Computed properties of Pb5CdS4Se2 (Amm2)

The starting structure is that of PbS (Cmcm), with 1/3 of the S replaced by Se and 1/6 of the Pb replaced by Cd in one ordered arrangement.

rev-vdW-DF2: plane-wave DFT (VASP), gave the structure

Computing times, on virtual CPUs of a shared server
Method | k-points | One run
rev-vdW-DF2 (VASP) | 7×7×7 | 3.7 min on 16 CPUs
One run is the wall time to compute the 12-atom cell from scratch, at fixed geometry with those k-points, plus any analysis of its bands, orbitals and charges, which differs between methods.

A machine-learned potential finds that this structure, once disturbed, distorts and gains at least 75 meV per atom. The formation energy's elemental references include the S8 molecule.

Property | rev-vdW-DF2
Formation energy (eV/atom) | −0.525
Volume per atom (Å³) | 26.18

It has no band gap in rev-vdW-DF2.

data_Pb5CdS4Se2
_symmetry_space_group_name_H-M 'Amm2'
_symmetry_Int_Tables_number 38
_cell_length_a 4.333
_cell_length_b 4.126
_cell_length_c 35.15
_cell_angle_alpha 90
_cell_angle_beta 90
_cell_angle_gamma 90
loop_
_atom_site_label
_atom_site_fract_x
_atom_site_fract_y
_atom_site_fract_z
S1 0 0 0.4565
S2 0 0 0.1194
S3 0.5 0 0.8811
S4 0 0 0.788
Se1 0.5 0 0.5422
Se2 0.5 0 0.2126
Cd1 0.5 0 0.9533
Pb1 0.5 0 0.6237
Pb2 0 0 0.3787
Pb3 0.5 0 0.2934
Pb4 0 0 0.041
Pb5 0 0 0.7101

Cd has 5 S at 2.53 to 2.99 Å.